Relaxed structures: VGe2Sb

In VGe2Sb, every V atom was replaced by Nb or Ta. Each began in the structure of VGe2Sb, and the atoms and the lattice relaxed within its symmetry.

VGe2Sb (P3m1), unstable to distortion according to a learned potential, relaxed in LDA (SIESTA):
{"group": "P3m1", "cell": {"a": 3.878, "c": 20.205}, "sites": [["Ge", "1a", 0, 0, 0.2525], ["Ge", "1a", 0, 0, 0.4992], ["Ge", "1b", "1/3", "2/3", 0.3208], ["Ge", "1b", "1/3", "2/3", 0.9346], ["Ge", "1c", "2/3", "1/3", 0.0141], ["Ge", "1c", "2/3", "1/3", 0.6981], ["Sb", "1a", 0, 0, 0.6299], ["Sb", "1c", "2/3", "1/3", 0.1501], ["Sb", "1c", "2/3", "1/3", 0.8573], ["V", "1a", 0, 0, 0.3797], ["V", "1b", "1/3", "2/3", 0.0646], ["V", "1b", "1/3", "2/3", 0.4452]]}

NbGe2Sb (P3m1), unstable to distortion according to a learned potential, relaxed in LDA (SIESTA):
{"group": "P3m1", "cell": {"a": 3.999, "c": 20.441}, "sites": [["Ge", "1a", 0, 0, 0.244], ["Ge", "1a", 0, 0, 0.5076], ["Ge", "1b", "1/3", "2/3", 0.3149], ["Ge", "1b", "1/3", "2/3", 0.9287], ["Ge", "1c", "2/3", "1/3", 0.0084], ["Ge", "1c", "2/3", "1/3", 0.703], ["Nb", "1a", 0, 0, 0.3768], ["Nb", "1b", "1/3", "2/3", 0.0633], ["Nb", "1b", "1/3", "2/3", 0.4535], ["Sb", "1a", 0, 0, 0.6389], ["Sb", "1c", "2/3", "1/3", 0.1503], ["Sb", "1c", "2/3", "1/3", 0.8568]]}

TaGe2Sb (P3m1), unstable to distortion according to a learned potential, relaxed in LDA (SIESTA):
{"group": "P3m1", "cell": {"a": 3.99, "c": 20.457}, "sites": [["Ge", "1a", 0, 0, 0.2445], ["Ge", "1a", 0, 0, 0.5072], ["Ge", "1b", "1/3", "2/3", 0.3158], ["Ge", "1b", "1/3", "2/3", 0.9286], ["Ge", "1c", "2/3", "1/3", 0.0093], ["Ge", "1c", "2/3", "1/3", 0.7028], ["Sb", "1a", 0, 0, 0.6386], ["Sb", "1c", "2/3", "1/3", 0.1498], ["Sb", "1c", "2/3", "1/3", 0.8565], ["Ta", "1a", 0, 0, 0.3772], ["Ta", "1b", "1/3", "2/3", 0.0626], ["Ta", "1b", "1/3", "2/3", 0.4534]]}

TaGe2Sb (P3m1), held on the lattice of VGe2Sb, relaxed in r2SCAN+D3(BJ) (VASP):
{"group": "P3m1", "cell": {"a": 3.913, "c": 20.407}, "sites": [["Ge", "1a", 0, 0, 0.2428], ["Ge", "1a", 0, 0, 0.5127], ["Ge", "1b", "1/3", "2/3", 0.3123], ["Ge", "1b", "1/3", "2/3", 0.9262], ["Ge", "1c", "2/3", "1/3", 0.0043], ["Ge", "1c", "2/3", "1/3", 0.7066], ["Sb", "1a", 0, 0, 0.6428], ["Sb", "1c", "2/3", "1/3", 0.1498], ["Sb", "1c", "2/3", "1/3", 0.8534], ["Ta", "1a", 0, 0, 0.3772], ["Ta", "1b", "1/3", "2/3", 0.062], ["Ta", "1b", "1/3", "2/3", 0.4561]]}

TaGe2Sb (P3m1), held on the lattice of VGe2Sb, relaxed in rev-vdW-DF2 (VASP):
{"group": "P3m1", "cell": {"a": 3.928, "c": 20.585}, "sites": [["Ge", "1a", 0, 0, 0.2424], ["Ge", "1a", 0, 0, 0.5137], ["Ge", "1b", "1/3", "2/3", 0.3122], ["Ge", "1b", "1/3", "2/3", 0.9259], ["Ge", "1c", "2/3", "1/3", 0.0032], ["Ge", "1c", "2/3", "1/3", 0.7091], ["Sb", "1a", 0, 0, 0.6443], ["Sb", "1c", "2/3", "1/3", 0.1493], ["Sb", "1c", "2/3", "1/3", 0.8512], ["Ta", "1a", 0, 0, 0.3774], ["Ta", "1b", "1/3", "2/3", 0.0617], ["Ta", "1b", "1/3", "2/3", 0.4558]]}

TaGe2Sb (P3m1), held on the lattice of VGe2Sb, relaxed in LDA (SIESTA):
{"group": "P3m1", "cell": {"a": 3.877, "c": 20.21}, "sites": [["Ge", "1a", 0, 0, 0.2424], ["Ge", "1a", 0, 0, 0.5135], ["Ge", "1b", "1/3", "2/3", 0.3125], ["Ge", "1b", "1/3", "2/3", 0.926], ["Ge", "1c", "2/3", "1/3", 0.0032], ["Ge", "1c", "2/3", "1/3", 0.7093], ["Sb", "1a", 0, 0, 0.6438], ["Sb", "1c", "2/3", "1/3", 0.1504], ["Sb", "1c", "2/3", "1/3", 0.8503], ["Ta", "1a", 0, 0, 0.3774], ["Ta", "1b", "1/3", "2/3", 0.0619], ["Ta", "1b", "1/3", "2/3", 0.4555]]}
